Relaxed structures from a DFT study of Ca on C's site in SiC (F-43m)

They can include metastable forms and reference structures, such as a clean host or a free molecule. Learned potentials proposed many of the starting structures, and made any amorphous part.

A periodic cell (C71CaSi72, charge +4), relaxed in r2SCAN:
144
Lattice="-8.7134 -6.535 6.535 -8.7134 -6.535 -6.535 8.7134 -6.535 6.535" pbc="T T T"
C -9.822 -7.642 -5.417
Si -6.073 -7.063 -3.867
C -5.434 -5.448 -3.263
C -7.653 -7.66 -3.227
Si -10.873 -8.702 -2.188
Si -6.528 -8.786 -2.098
Si -4.292 -6.556 -2.118
Si -8.711 -6.536 -2.137
C -11.958 -9.796 -1.094
C -7.638 -9.831 -1.061
C -3.268 -9.801 -1.089
C -9.8 -7.623 -1.083
C -5.443 -7.629 -1.072
C -3.25 -5.434 -1.073
Si -13.026 -13.067 0.003
Si -8.713 -13.065 0.004
Si -10.871 -10.888 0
Si -6.53 -10.906 0.015
Si -2.212 -10.892 -0.002
Si -8.715 -8.715 0.012
Si -4.354 -8.723 0.013
Si -6.536 -6.538 0.017
Si -2.165 -6.529 0.008
Si -4.364 -4.361 0.004
Si -2.216 -2.218 -0.019
C -11.965 -11.982 1.089
C -7.625 -11.98 1.089
C -3.269 -11.98 1.091
C -9.801 -9.802 1.094
C -5.444 -9.804 1.094
C -1.121 -9.772 1.056
C -7.622 -7.628 1.093
C -3.282 -7.605 1.084
C 1.091 -7.618 1.087
C -5.45 -5.442 1.091
C -1.079 -5.444 1.088
C -3.274 -3.278 1.092
C 1.093 -3.269 1.094
Ca 1.573 -11.799 1.28
Si -10.869 -13.073 2.182
Si -6.531 -13.056 2.165
Si -2.211 -13.071 2.179
Si -13.015 -10.896 2.175
Si -8.711 -10.894 2.177
Si -4.364 -10.889 2.182
Si -10.884 -8.717 2.176
Si -6.531 -8.714 2.178
Si -2.231 -8.658 2.195
Si 2.179 -8.676 2.165
Si -8.707 -6.537 2.174
Si -4.368 -6.527 2.176
Si 0.004 -6.523 2.182
Si -2.164 -4.358 2.169
Si 2.176 -4.369 2.183
Si 0.001 -2.211 2.181
Si -0.413 -10.542 2.524
C -7.639 -14.131 3.242
C 1.106 -9.824 3.245
C -3.248 -5.457 3.25
C -11.958 -14.165 3.273
C -3.268 -14.159 3.269
C -9.802 -11.975 3.268
C -5.444 -11.979 3.265
C -1.118 -12.012 3.298
C -11.98 -9.801 3.269
C -7.615 -9.806 3.265
C -3.276 -9.796 3.275
C -9.799 -7.624 3.266
C -5.447 -7.619 3.272
C -1.086 -7.619 3.268
C 3.266 -7.629 3.263
C 1.09 -5.447 3.273
C -1.086 -3.271 3.267
C 3.27 -3.279 3.273
Si -6.528 -15.17 4.283
Si -4.354 -13.058 4.347
Si -8.726 -8.746 4.324
Si -6.535 -6.527 4.329
Si -4.286 -4.337 4.295
Si -10.874 -15.258 4.368
Si -8.716 -13.057 4.355
Si -10.885 -10.894 4.353
Si -6.531 -10.894 4.357
Si -2.23 -10.875 4.414
Si 2.178 -10.904 4.394
Si -4.369 -8.704 4.367
Si -0.015 -8.677 4.396
Si 4.347 -8.72 4.35
Si -2.172 -6.53 4.365
Si 2.182 -6.529 4.357
Si -0.003 -4.367 4.36
Si 4.361 -4.369 4.368
C -9.819 -18.489 5.428
C -7.652 -16.299 5.41
C -9.8 -14.153 5.447
C -5.443 -14.146 5.443
C -7.622 -11.978 5.442
C -9.799 -9.804 5.447
C 3.265 -9.807 5.441
C -3.265 -7.624 5.447
C 1.099 -7.619 5.449
C 5.441 -7.629 5.441
C -5.427 -5.459 5.435
C -1.089 -5.448 5.448
C 3.27 -5.449 5.45
C -3.28 -11.989 5.463
C 1.092 -11.983 5.454
C -5.447 -9.8 5.452
C -1.087 -9.803 5.455
C -7.601 -7.616 5.454
Si -6.074 -16.934 6.013
Si -9.001 -6.794 6.28
Si -8.713 -15.209 6.533
Si -4.292 -15.189 6.516
Si -6.537 -13.054 6.532
Si -2.164 -13.061 6.541
Si -8.707 -10.898 6.533
Si -4.367 -10.896 6.542
Si 0.004 -10.889 6.548
Si -6.535 -8.741 6.543
Si -2.172 -8.707 6.541
Si 2.181 -8.712 6.538
Si 4.352 -6.538 6.533
C -5.433 -16.335 7.625
C -3.251 -14.141 7.636
C -5.45 -11.981 7.627
C -1.078 -11.982 7.627
C -3.247 -9.824 7.614
C 1.091 -9.797 7.624
C -5.423 -7.638 7.607
C -1.087 -7.623 7.622
C 3.269 -7.622 7.621
Si -4.363 -13.064 8.712
Si -2.163 -10.902 8.713
Si 2.176 -10.886 8.702
Si -4.287 -8.776 8.732
Si -0.003 -8.71 8.705
Si 4.361 -8.703 8.702
C -3.273 -11.976 9.796
C 1.094 -11.977 9.801
C -1.086 -9.804 9.8
C 3.272 -9.795 9.79
Si -2.215 -13.089 10.853
Si 0.003 -10.891 10.858

A periodic cell (C35CaSi36, charge +4), relaxed in r2SCAN:
72
Lattice="0 -4.3567 8.7134 8.7134 0 4.3567 -4.3567 8.7134 0" pbc="T T T"
C -1.131 3.285 1.02
Ca 1.447 1.129 1.306
Si -2.246 4.384 2.16
Si 0.05 6.467 2.156
Si -0.441 2.591 2.533
Si 2.685 -0.573 2.687
C 3.278 1.08 3.244
C 1.113 3.24 3.224
C -1.098 5.416 3.244
C 3.258 5.41 3.229
C 1.11 7.601 3.24
C 1.049 -1.123 3.271
C -1.101 1.07 3.256
Si 6.499 2.172 4.324
Si 4.343 4.328 4.321
Si 2.158 6.475 4.311
Si -0.006 -0.004 4.361
Si 4.409 -0.022 4.373
Si 2.18 2.167 4.352
Si -0.022 4.353 4.371
Si -2.188 6.471 4.393
C 3.265 -1.105 5.435
C 1.071 1.104 5.409
C 5.453 1.088 5.431
C -1.105 3.258 5.446
C 3.262 3.253 5.413
C -3.286 5.414 5.441
C 1.098 5.417 5.419
C 5.417 5.441 5.409
C 3.257 7.609 5.448
Si -0.012 -2.184 6.481
Si 6.526 0.009 6.51
Si 2.177 0.055 6.463
Si -0.016 2.174 6.528
Si 4.351 2.181 6.504
Si -2.198 4.344 6.51
Si 2.185 4.329 6.519
Si 0.056 6.537 6.486
Si 4.348 6.502 6.517
C 1.042 -1.066 7.557
C 5.471 -1.093 7.591
C -1.105 1.08 7.601
C 3.265 1.091 7.59
C -3.263 3.25 7.607
C 1.081 3.253 7.596
C 5.423 3.26 7.601
C -1.085 5.405 7.595
C 3.262 5.431 7.595
Si 2.586 -1.741 8.194
Si 6.549 -2.186 8.677
Si -0.013 0.016 8.677
Si 4.394 0.025 8.655
Si -2.191 2.142 8.697
Si 2.172 2.172 8.672
Si 6.486 2.199 8.734
Si 0.025 4.338 8.687
Si 4.336 4.345 8.685
C 5.446 -3.274 9.758
C 3.265 -1.117 9.769
C 7.615 -1.097 9.774
C 1.098 1.06 9.759
C 5.441 1.071 9.789
C -1.08 3.238 9.758
C 3.259 3.247 9.768
Si 2.174 -0.004 10.842
Si 4.322 2.13 10.832
Si 2.146 4.33 10.815
Si 4.39 -2.199 10.854
Si 6.536 -0.02 10.875
C 7.594 -3.247 11.935
C 5.434 -1.105 11.947
Si 4.01 4.04 12.719

A periodic cell (C71CaSi72, charge +4), relaxed in r2SCAN:
144
Lattice="-8.7134 -6.535 6.535 -8.7134 -6.535 -6.535 8.7134 -6.535 6.535" pbc="T T T"
C -9.809 -7.633 -5.42
Si -6.023 -7.091 -3.835
C -5.427 -5.45 -3.253
C -7.643 -7.651 -3.236
Si -10.874 -8.704 -2.188
Si -6.526 -8.788 -2.098
Si -4.285 -6.556 -2.11
Si -8.706 -6.537 -2.138
C -11.961 -9.798 -1.094
C -7.637 -9.832 -1.062
C -3.268 -9.802 -1.09
C -9.798 -7.624 -1.086
C -5.441 -7.63 -1.068
C -3.245 -5.433 -1.069
Si -13.027 -13.07 0.006
Si -8.713 -13.065 0.005
Si -10.873 -10.89 -0.001
Si -6.529 -10.907 0.015
Si -2.213 -10.892 -0.002
Si -8.714 -8.717 0.011
Si -4.353 -8.724 0.014
Si -6.534 -6.539 0.019
Si -2.163 -6.529 0.011
Si -4.362 -4.359 0.005
Si -2.214 -2.219 -0.021
C -11.966 -11.984 1.09
C -7.624 -11.982 1.09
C -3.268 -11.981 1.09
C -9.801 -9.804 1.092
C -5.442 -9.806 1.094
C -1.126 -9.766 1.053
C -7.621 -7.63 1.093
C -3.283 -7.603 1.084
C 1.09 -7.62 1.088
C -5.45 -5.441 1.091
C -1.078 -5.444 1.091
C -3.271 -3.276 1.094
C 1.094 -3.271 1.094
Ca 1.499 -11.92 1.356
Si -10.869 -13.073 2.181
Si -6.531 -13.058 2.167
Si -2.208 -13.069 2.177
Si -13.021 -10.902 2.178
Si -8.711 -10.896 2.175
Si -4.364 -10.891 2.182
Si -10.887 -8.721 2.174
Si -6.529 -8.715 2.177
Si -2.234 -8.655 2.195
Si 2.176 -8.681 2.169
Si -8.707 -6.54 2.172
Si -4.368 -6.524 2.177
Si 0.005 -6.524 2.183
Si -2.163 -4.358 2.172
Si 2.178 -4.372 2.182
Si 0.008 -2.21 2.181
Si -0.417 -10.515 2.53
C -7.637 -14.134 3.244
C -11.956 -14.167 3.274
C -3.264 -14.158 3.267
C -9.801 -11.976 3.267
C -5.443 -11.981 3.266
C -1.104 -12.008 3.286
C -11.981 -9.804 3.269
C -7.613 -9.809 3.264
C -3.276 -9.796 3.274
C 1.107 -9.821 3.253
C -9.8 -7.627 3.264
C -5.446 -7.619 3.27
C -1.087 -7.619 3.27
C 3.265 -7.63 3.263
C -3.251 -5.454 3.254
C 1.091 -5.448 3.273
C -1.083 -3.268 3.267
C 3.272 -3.283 3.273
Si -6.526 -15.178 4.288
Si -4.354 -13.062 4.347
Si -8.726 -8.752 4.32
Si 4.346 -8.722 4.349
Si -6.535 -6.529 4.326
Si -4.295 -4.335 4.303
Si -10.872 -15.26 4.368
Si -8.715 -13.058 4.354
Si -10.884 -10.895 4.353
Si -6.53 -10.897 4.357
Si -2.226 -10.874 4.411
Si 2.181 -10.905 4.397
Si -4.368 -8.705 4.366
Si -0.015 -8.675 4.401
Si -2.174 -6.529 4.366
Si 2.183 -6.531 4.357
Si -0.002 -4.368 4.359
Si 4.362 -4.371 4.368
C -9.824 -18.487 5.421
C -7.657 -16.298 5.406
C -9.8 -14.153 5.447
C -5.443 -14.15 5.443
C -7.622 -11.98 5.443
C -9.797 -9.806 5.447
C 3.267 -9.806 5.443
C -3.265 -7.625 5.447
C 5.44 -7.63 5.441
C -5.432 -5.464 5.438
C 3.271 -5.45 5.45
C -1.089 -5.448 5.448
C -3.277 -11.991 5.459
C 1.094 -11.984 5.456
C -5.446 -9.801 5.451
C -1.086 -9.804 5.456
C -7.599 -7.62 5.45
C 1.1 -7.618 5.452
Si -6.13 -16.985 6.068
Si -9.019 -6.811 6.243
Si -8.714 -15.208 6.533
Si -4.302 -15.2 6.513
Si -6.537 -13.058 6.531
Si -2.166 -13.066 6.539
Si -8.706 -10.9 6.533
Si -4.365 -10.899 6.539
Si 0.004 -10.891 6.549
Si -6.532 -8.744 6.544
Si -2.171 -8.707 6.54
Si 2.181 -8.713 6.54
Si 4.352 -6.539 6.534
C -5.444 -16.347 7.635
C -3.256 -14.149 7.633
C -5.449 -11.983 7.623
C -1.079 -11.987 7.626
C -3.243 -9.829 7.612
C 1.09 -9.798 7.624
C -5.419 -7.643 7.609
C -1.087 -7.624 7.621
C 3.271 -7.623 7.622
Si -4.366 -13.067 8.709
Si -2.162 -10.906 8.711
Si 2.177 -10.885 8.703
Si -4.281 -8.784 8.729
Si -0.003 -8.71 8.705
Si 4.362 -8.703 8.704
C -3.275 -11.978 9.792
C 1.093 -11.979 9.8
C -1.087 -9.805 9.798
C 3.272 -9.795 9.792
Si -2.22 -13.09 10.847
Si 0.001 -10.891 10.854

A periodic cell (C35CaSi36, charge +3, atomic moments summing to 0.5 μB), relaxed in r2SCAN:
72
Lattice="0 -4.3567 8.7134 8.7134 0 4.3567 -4.3567 8.7134 0" pbc="T T T"
C -1.143 3.321 1.041
Ca 1.567 1.441 1.438
Si -2.256 4.422 2.176
Si 0.04 6.513 2.18
Si -0.488 2.627 2.573
Si 2.631 -0.53 2.675
C 1.096 3.276 3.241
C 1.026 -1.103 3.304
C -1.126 1.096 3.285
C 3.275 1.108 3.268
C 3.254 5.449 3.252
C -1.106 5.452 3.261
C 1.107 7.63 3.26
Si 6.505 2.19 4.335
Si 4.338 4.369 4.339
Si 2.166 6.527 4.339
Si -0.021 0.026 4.377
Si 4.399 -0.001 4.381
Si 2.173 2.203 4.377
Si -0.032 4.387 4.39
Si -2.198 6.507 4.41
C 1.063 1.136 5.426
C 5.445 1.117 5.448
C 3.257 3.289 5.43
C 1.09 5.447 5.428
C 5.408 5.483 5.43
C 3.229 7.622 5.447
C 3.256 -1.074 5.454
C -1.111 3.288 5.464
C -3.292 5.445 5.462
Si -0.029 -2.163 6.514
Si 6.526 0.024 6.517
Si 2.169 0.088 6.485
Si -0.023 2.209 6.547
Si 4.346 2.211 6.519
Si -2.211 4.365 6.54
Si 2.173 4.364 6.535
Si 4.322 6.546 6.528
Si 0.052 6.56 6.501
C 5.464 -1.064 7.612
C 1.033 -1.034 7.577
C -1.111 1.112 7.619
C 3.259 1.13 7.61
C -3.285 3.262 7.604
C 1.077 3.284 7.616
C 5.414 3.292 7.619
C -1.08 5.43 7.604
C 3.252 5.459 7.614
Si 2.612 -1.692 8.161
Si 6.54 -2.158 8.701
Si -0.019 0.049 8.698
Si 4.394 0.063 8.675
Si -2.206 2.19 8.703
Si 2.17 2.21 8.699
Si 0.016 4.37 8.707
Si 4.327 4.376 8.71
Si 6.474 2.228 8.758
C 5.442 -3.253 9.781
C 3.273 -1.071 9.773
C 7.607 -1.065 9.797
C 1.089 1.097 9.781
C 5.43 1.106 9.809
C -1.082 3.266 9.775
C 3.254 3.28 9.793
Si 4.401 -2.164 10.871
Si 2.176 0.049 10.864
Si 6.526 0.016 10.892
Si 4.327 2.182 10.872
Si 2.162 4.365 10.862
C 7.584 -3.237 11.948
C 5.43 -1.07 11.972
Si 4.204 4.255 12.937

A periodic cell (C35CaSi36, charge +4), relaxed in HSE06:
72
Lattice="0 -4.3567 8.7134 8.7134 0 4.3567 -4.3567 8.7134 0" pbc="T T T"
Ca 0.174 1.126 1.098
C -1.108 3.286 1.132
Si 2.417 -0.02 2.186
Si -2.258 4.436 2.185
Si 0.032 6.505 2.16
Si -0.456 2.758 2.766
C 1.108 -1.007 3.186
C -1.096 1.122 3.286
C 3.338 1.121 3.293
C 1.134 3.322 3.339
C -1.076 5.445 3.273
C 3.283 5.444 3.264
C 1.09 7.614 3.263
Si 2.127 6.475 4.343
Si -2.171 6.57 4.342
Si 0.04 0.022 4.371
Si 4.375 -0.002 4.376
Si 2.215 2.165 4.393
Si 6.48 2.181 4.367
Si 4.375 4.354 4.353
Si 0.023 4.454 4.465
C 3.281 -1.094 5.448
C -1.062 3.26 5.438
C 3.299 3.274 5.445
C -3.248 5.46 5.427
C 5.441 5.481 5.417
C 3.263 7.634 5.404
C 1.121 1.073 5.465
C 5.448 1.093 5.46
C 1.13 5.464 5.495
Si 0.033 -2.192 6.524
Si 4.389 -2.161 6.535
Si 6.487 0.01 6.54
Si 0.043 2.166 6.546
Si 4.353 2.178 6.544
Si -2.156 4.379 6.5
Si 4.376 6.555 6.511
Si 2.202 -0.026 6.564
Si 2.231 4.35 6.55
C -3.213 3.206 7.544
C 5.475 -1.094 7.627
C -1.045 1.071 7.628
C 3.291 1.069 7.635
C 1.14 3.255 7.612
C 5.448 3.272 7.636
C -1.022 5.41 7.584
C 3.305 5.469 7.613
C 1.106 -1.178 7.709
Si 2.414 -2.17 8.691
Si 6.577 -2.172 8.707
Si 0.034 -0.001 8.739
Si 4.388 -0.012 8.7
Si -2.134 2.158 8.701
Si 2.196 2.157 8.705
Si 0.056 4.332 8.674
Si 4.366 4.379 8.714
Si 6.474 2.185 8.785
C 5.451 -3.252 9.768
C 3.339 -1.072 9.832
C 7.67 -1.092 9.797
C 5.481 1.033 9.801
C 1.121 1.068 9.809
C -1.014 3.231 9.758
C 3.286 3.259 9.803
Si 4.371 2.075 10.797
Si 2.11 4.346 10.815
Si 4.414 -2.163 10.903
Si 2.201 0 10.881
Si 6.598 -0.019 10.902
C 7.612 -3.292 11.963
C 5.487 -1.075 11.983
Si 3.941 3.816 12.503

A periodic cell (C35CaSi36, charge +3, net moment 1 μB), relaxed in HSE06:
72
Lattice="0 -4.3567 8.7134 8.7134 0 4.3567 -4.3567 8.7134 0" pbc="T T T"
C -1.16 3.308 1.056
Si -0.223 2.176 2.161
Si -2.23 4.371 2.177
Si 0.065 6.46 2.189
Si 2.634 -0.568 2.769
C 1.074 3.192 3.167
C 1.034 -1.153 3.337
C -1.158 1.075 3.303
C 3.299 1.074 3.28
C -1.106 5.424 3.269
C 3.246 5.432 3.256
C 1.097 7.609 3.273
Si 2.159 2.183 4.33
Si 6.485 2.21 4.341
Si -0.02 4.304 4.327
Si 2.166 6.499 4.348
Si -0.04 0.01 4.37
Si 4.433 0 4.41
Si 8.484 0.007 4.366
Si 4.327 4.363 4.353
Si -2.21 6.429 4.446
C 3.252 -1.095 5.444
C 1.046 1.135 5.4
C 3.248 3.257 5.422
C 1.097 5.394 5.397
C 5.455 1.108 5.47
C -1.117 3.278 5.457
C -3.316 5.408 5.492
C 5.407 5.456 5.452
C 3.197 7.595 5.482
Si 2.147 0.104 6.444
Si -0.045 -2.175 6.524
Si -0.034 2.195 6.537
Si 4.345 2.199 6.527
Si 2.177 4.338 6.525
Si 0.071 6.513 6.471
Si 4.321 6.516 6.539
Si 6.502 -0.005 6.56
Si -2.209 4.354 6.558
C 5.428 -1.094 7.627
C 1.033 -1.024 7.552
C -1.119 1.118 7.633
C 3.256 1.099 7.61
C 1.083 3.255 7.615
C 5.421 3.275 7.627
C 3.243 5.436 7.625
C -1.065 5.452 7.604
C -3.299 3.344 7.725
Si 2.638 -1.61 8.114
Si 6.531 -2.175 8.707
Si -0.034 0.023 8.707
Si 4.416 0.079 8.715
Si -2.212 2.18 8.75
Si 2.175 2.18 8.71
Si 6.5 2.206 8.736
Si 0.059 4.343 8.707
Si 4.322 4.344 8.715
Ca 2.046 -3.271 9.798
C 5.442 -3.269 9.792
C 3.294 -1.078 9.76
C 7.592 -1.077 9.806
C 1.099 1.062 9.778
C 5.434 1.138 9.845
C -1.062 3.245 9.841
C 3.248 3.264 9.813
Si 4.417 -2.168 10.883
Si 2.171 -0.012 10.858
Si 6.519 0.023 10.902
Si 4.327 2.205 10.925
Si 2.157 4.351 10.878
C 7.548 -3.232 11.959
C 5.414 -1.064 11.974

A periodic cell (C35CaSi36, charge +2), relaxed in HSE06:
72
Lattice="0 -4.3567 8.7134 8.7134 0 4.3567 -4.3567 8.7134 0" pbc="T T T"
C -1.17 3.304 1.054
Si -0.225 2.166 2.151
Si -2.233 4.367 2.18
Si 0.05 6.466 2.199
Si 2.643 -0.568 2.789
C 1.065 3.191 3.166
C 1.017 -1.151 3.335
C -1.165 1.078 3.303
C 3.302 1.093 3.278
C -1.112 5.409 3.271
C 3.239 5.43 3.255
C 1.104 7.607 3.273
Si 2.157 2.185 4.324
Si 6.475 2.207 4.341
Si -0.029 4.3 4.329
Si 2.159 6.499 4.347
Si -0.043 0.01 4.367
Si 4.413 -0.009 4.395
Si 8.483 0.017 4.375
Si 4.322 4.365 4.352
Si -2.212 6.442 4.433
C 3.242 -1.096 5.444
C 1.047 1.134 5.4
C 3.242 3.262 5.419
C 1.085 5.398 5.4
C 5.442 1.103 5.468
C -1.123 3.273 5.46
C -3.315 5.41 5.492
C 5.403 5.457 5.454
C 3.191 7.595 5.478
Si -0.049 -2.173 6.526
Si 2.145 0.09 6.457
Si -0.036 2.193 6.537
Si 4.337 2.202 6.525
Si 2.168 4.34 6.525
Si 0.05 6.52 6.488
Si 4.315 6.522 6.542
Si 6.496 -0.007 6.559
Si -2.212 4.35 6.562
C 5.437 -1.094 7.628
C 1.015 -1.024 7.551
C -1.126 1.119 7.634
C 3.252 1.113 7.608
C 1.078 3.253 7.614
C 5.414 3.275 7.627
C -1.064 5.432 7.606
C 3.238 5.434 7.625
C -3.313 3.341 7.725
Si 2.638 -1.616 8.098
Si 6.526 -2.174 8.706
Si -0.04 0.02 8.707
Si 4.4 0.069 8.704
Si 2.17 2.18 8.709
Si 6.493 2.205 8.735
Si 0.048 4.335 8.708
Si 4.319 4.345 8.717
Si -2.215 2.187 8.752
Ca 2.058 -3.274 9.805
C 5.436 -3.27 9.792
C 3.293 -1.078 9.756
C 7.585 -1.076 9.806
C 1.09 1.062 9.781
C 5.424 1.137 9.841
C -1.061 3.242 9.842
C 3.242 3.265 9.812
Si 4.407 -2.16 10.882
Si 2.165 -0.019 10.854
Si 6.512 0.025 10.901
Si 4.32 2.205 10.925
Si 2.152 4.349 10.88
C 7.543 -3.234 11.959
C 5.411 -1.062 11.974

A periodic cell (C35CaSi36, charge +1, net moment 1 μB), relaxed in HSE06:
72
Lattice="0 -4.3567 8.7134 8.7134 0 4.3567 -4.3567 8.7134 0" pbc="T T T"
C -1.166 3.308 1.066
Si -0.16 2.194 2.183
Si -2.227 4.363 2.179
Si 0.041 6.468 2.198
Si 2.636 -0.557 2.782
C 1.06 3.261 3.237
C 1.014 -1.149 3.334
C -1.162 1.084 3.304
C 3.292 1.102 3.282
C -1.117 5.416 3.277
C 3.241 5.43 3.254
C 1.099 7.607 3.27
Si 8.553 -0.002 4.345
Si 2.149 2.205 4.333
Si 6.497 2.197 4.346
Si -0.047 0.013 4.361
Si 4.407 -0.007 4.393
Si -0.025 4.326 4.354
Si 4.325 4.364 4.352
Si -2.216 6.447 4.431
Si 2.163 6.506 4.351
C 3.239 -1.092 5.445
C 1.048 1.132 5.402
C 3.245 3.268 5.43
C 1.077 5.42 5.421
C 5.444 1.102 5.466
C -1.12 3.271 5.457
C -3.314 5.408 5.49
C 5.405 5.457 5.454
C 3.199 7.589 5.462
Si -0.052 -2.18 6.53
Si 6.519 -0.003 6.548
Si 2.143 0.086 6.46
Si -0.038 2.191 6.535
Si 4.342 2.202 6.527
Si 2.163 4.348 6.53
Si 0.044 6.528 6.497
Si 4.312 6.527 6.534
Si -2.217 4.332 6.558
C 5.444 -1.091 7.622
C 1.013 -1.026 7.553
C -1.12 1.109 7.631
C 3.249 1.114 7.606
C 1.071 3.256 7.616
C 5.416 3.274 7.629
C -1.076 5.426 7.605
C 3.24 5.435 7.627
C -3.311 3.269 7.654
Si 2.63 -1.626 8.109
Si 6.525 -2.174 8.706
Si -0.044 0.011 8.712
Si 4.398 0.061 8.694
Si -2.222 2.179 8.732
Si 2.164 2.181 8.708
Si 6.499 2.197 8.728
Si 0.031 4.338 8.711
Si 4.32 4.343 8.717
Ca 2.009 -3.264 9.813
C 5.43 -3.272 9.79
C 3.286 -1.074 9.763
C 7.588 -1.08 9.805
C 1.086 1.062 9.783
C 5.425 1.119 9.822
C -1.073 3.24 9.836
C 3.24 3.259 9.805
Si 4.396 -2.163 10.881
Si 2.158 -0.013 10.874
Si 6.511 0.018 10.897
Si 4.327 2.184 10.906
Si 2.154 4.348 10.88
C 7.543 -3.247 11.947
C 5.416 -1.07 11.977

A periodic cell (C35CaSi36, net moment 2 μB), relaxed in HSE06:
72
Lattice="0 -4.3567 8.7134 8.7134 0 4.3567 -4.3567 8.7134 0" pbc="T T T"
C -1.165 3.306 1.069
Si -0.152 2.199 2.189
Si 2.154 4.345 2.172
Si -2.222 4.362 2.183
Si 0.018 6.487 2.209
Si 2.656 -0.577 2.763
C 1.01 -1.141 3.322
C -1.16 1.09 3.307
C 3.286 1.102 3.281
C 1.059 3.265 3.251
C -1.112 5.397 3.277
C 3.243 5.433 3.259
C 1.11 7.607 3.27
Si 8.538 -0.009 4.336
Si 2.151 2.196 4.334
Si -0.041 0.013 4.359
Si 4.392 -0.019 4.383
Si 6.497 2.195 4.35
Si -0.027 4.326 4.361
Si 4.328 4.366 4.352
Si -2.194 6.47 4.411
Si 2.16 6.505 4.354
C 3.249 -1.091 5.444
C 1.057 1.121 5.408
C 3.248 3.27 5.428
C 1.072 5.426 5.428
C 5.441 1.099 5.464
C -1.123 3.266 5.46
C -3.306 5.42 5.484
C 5.409 5.46 5.454
C 3.197 7.588 5.461
Si -0.045 -2.177 6.533
Si 2.164 0.065 6.48
Si -0.033 2.183 6.532
Si 4.341 2.204 6.528
Si 2.162 4.35 6.526
Si 0.028 6.545 6.511
Si 4.313 6.532 6.535
Si 6.52 0 6.551
Si -2.217 4.34 6.554
C 5.458 -1.09 7.625
C 1.008 -1.032 7.566
C -1.121 1.104 7.626
C 3.249 1.135 7.608
C -3.316 3.271 7.648
C 1.072 3.256 7.61
C 5.417 3.276 7.629
C -1.08 5.428 7.603
C 3.241 5.434 7.626
Si 2.647 -1.604 8.132
Si 6.527 -2.172 8.706
Si -0.04 0.01 8.715
Si 4.371 0.039 8.683
Si -2.219 2.18 8.72
Si 2.162 2.183 8.709
Si 6.495 2.194 8.731
Si 0.026 4.339 8.696
Si 4.326 4.348 8.718
Ca 1.996 -3.288 9.79
C 5.424 -3.272 9.787
C 3.28 -1.077 9.807
C 7.591 -1.082 9.806
C 1.084 1.067 9.79
C 5.418 1.112 9.817
C -1.074 3.24 9.796
C 3.24 3.264 9.803
Si 4.387 -2.164 10.891
Si 6.509 0.016 10.892
Si 4.325 2.183 10.901
Si 2.15 4.346 10.876
C 7.539 -3.247 11.941
C 5.42 -1.071 11.981

A periodic cell (C35CaSi36, charge -1, net moment 1 μB), relaxed in HSE06:
72
Lattice="0 -4.3567 8.7134 8.7134 0 4.3567 -4.3567 8.7134 0" pbc="T T T"
Ca 1.135 2.007 1.128
C -1.099 3.292 1.068
Si 2.205 -0.17 2.204
Si -2.188 4.367 2.238
Si 0.023 6.516 2.194
Si -0.565 2.672 2.753
C 1.07 -1.157 3.312
C -1.12 1.02 3.319
C 3.267 1.065 3.252
C 1.12 3.301 3.286
C 3.286 5.437 3.281
C -1.087 5.484 3.286
C 1.109 7.609 3.267
Si 4.373 -0.006 4.339
Si 2.184 2.167 4.346
Si 0.008 -0.027 4.371
Si 6.546 2.162 4.362
Si 4.369 4.344 4.363
Si -0.041 4.359 4.387
Si -2.17 6.526 4.383
Si 2.173 6.506 4.363
Si 4.345 8.58 4.355
C 3.289 -1.08 5.403
C 1.095 1.092 5.432
C 3.272 3.259 5.43
C 1.101 5.431 5.444
C 5.461 1.084 5.457
C -1.094 3.254 5.509
C -3.254 5.422 5.478
C 5.439 5.44 5.459
C 3.236 7.561 5.456
Si 4.407 -2.152 6.514
Si 2.235 0.019 6.517
Si 6.562 -0.022 6.534
Si 0.006 2.17 6.547
Si 4.359 2.199 6.536
Si 2.181 4.341 6.536
Si 0.009 -2.201 6.554
Si -2.18 4.326 6.574
Si 4.338 6.508 6.553
C 1.08 -1.067 7.61
C 5.513 -1.1 7.624
C -1.088 1.067 7.617
C 3.282 1.135 7.618
C -3.261 3.203 7.609
C 1.101 3.25 7.63
C 5.398 3.273 7.646
C -1.037 5.378 7.596
C 3.263 5.418 7.64
Si 2.764 -1.68 8.15
Si 6.556 -2.187 8.717
Si -0.001 0.032 8.704
Si 4.387 0.006 8.666
Si -2.173 2.146 8.714
Si 2.199 2.186 8.712
Si 0.011 4.328 8.719
Si 4.343 4.345 8.735
Si 6.51 2.202 8.758
C 5.448 -3.284 9.801
C 3.304 -1.065 9.835
C 7.636 -1.114 9.825
C 1.114 1.076 9.805
C 5.443 1.074 9.816
C -1.042 3.193 9.79
C 3.269 3.253 9.825
Si 4.366 -2.197 10.892
Si 2.212 0.034 10.911
Si 6.535 -0.021 10.89
Si 4.365 2.151 10.889
Si 2.188 4.343 10.901
C 7.629 -3.293 11.989
C 5.453 -1.109 11.988
